Relaxed structures: NbSe2

Sheets with different numbers of (0001) layers were taken from layered NbSe2, stacked as in the bulk. Each sheet stands free in vacuum, and its atoms and in-plane lattice relaxed.

NbSe2 (P63/mmc), relaxed in PBE+D3(BJ) (GPAW):
{"group": "P6_3/mmc", "cell": {"a": 3.419, "c": 12.543}, "sites": [["Nb", "2c", "1/3", "2/3", 0.25], ["Se", "4f", "1/3", "2/3", 0.6161]]}

A sheet of NbSe2 (P63/mmc), 3 layers, relaxed in PBE+D3(BJ) (GPAW):
9
Lattice="3.4197 0 0 -1.7099 2.9615 0 0 0 28.9143" pbc="T T F"
Se 1.71 0.987 6.441
Nb 0 1.974 8.135
Se 1.71 0.987 9.812
Se 0 1.974 12.776
Nb 1.71 0.987 14.457
Se 0 1.974 16.138
Se 1.71 0.987 19.103
Nb 0 1.974 20.779
Se 1.71 0.987 22.473
